Relaxed structures: TiTaNb2N4

In TiTaNb2N4 at 2.5 GPa, every Nb atom was replaced by Cr or W. Each began in the structure of TiTaNb2N4, and the atoms and the lattice relaxed at 2.5 GPa within its symmetry.

TiTaNb2N4 (P2/m), at 2.5 GPa, relaxed in PBEsol (SIESTA):
{"group": "P2/m", "cell": {"a": 5.291, "b": 3.059, "c": 5.33, "beta": 109.28}, "sites": [["N", "2m", 0.2508, 0, 0.2388], ["N", "2n", 0.2586, 0.5, 0.7641], ["Nb", "1c", 0, 0, 0.5], ["Nb", "1h", 0.5, 0.5, 0.5], ["Ta", "1b", 0, 0.5, 0], ["Ti", "1d", 0.5, 0, 0]]}

TiTaCr2N4 (P2/m), at 2.5 GPa, spin-polarized, relaxed in PBE (VASP):
{"group": "P2/m", "cell": {"a": 5.011, "b": 3.044, "c": 5.268, "beta": 110.4}, "sites": [["Cr", "1d", 0.5, 0, 0], ["Cr", "1h", 0.5, 0.5, 0.5], ["N", "2m", 0.2633, 0, 0.2569], ["N", "2n", 0.2596, 0.5, 0.7513], ["Ta", "1b", 0, 0.5, 0], ["Ti", "1c", 0, 0, 0.5]]}

TiTaCr2N4 (P2/m), at 2.5 GPa, spin-polarized, relaxed in PBEsol (SIESTA):
{"group": "P2/m", "cell": {"a": 4.946, "b": 3.018, "c": 5.226, "beta": 110.52}, "sites": [["Cr", "1d", 0.5, 0, 0], ["Cr", "1h", 0.5, 0.5, 0.5], ["N", "2m", 0.2646, 0, 0.2577], ["N", "2n", 0.2609, 0.5, 0.7513], ["Ta", "1b", 0, 0.5, 0], ["Ti", "1c", 0, 0, 0.5]]}

TiTaW2N4 (P2/m), at 2.5 GPa, relaxed in PBE (VASP):
{"group": "P2/m", "cell": {"a": 5.31, "b": 3.044, "c": 5.326, "beta": 108.99}, "sites": [["N", "2m", 0.2545, 0, 0.2461], ["N", "2n", 0.2578, 0.5, 0.758], ["Ta", "1b", 0, 0.5, 0], ["Ti", "1d", 0.5, 0, 0], ["W", "1c", 0, 0, 0.5], ["W", "1h", 0.5, 0.5, 0.5]]}

TiTaW2N4 (P2/m), at 2.5 GPa, relaxed in PBEsol (SIESTA):
{"group": "P2/m", "cell": {"a": 5.263, "b": 3.019, "c": 5.279, "beta": 109.02}, "sites": [["N", "2m", 0.2543, 0, 0.246], ["N", "2n", 0.2578, 0.5, 0.758], ["Ta", "1b", 0, 0.5, 0], ["Ti", "1d", 0.5, 0, 0], ["W", "1c", 0, 0, 0.5], ["W", "1h", 0.5, 0.5, 0.5]]}
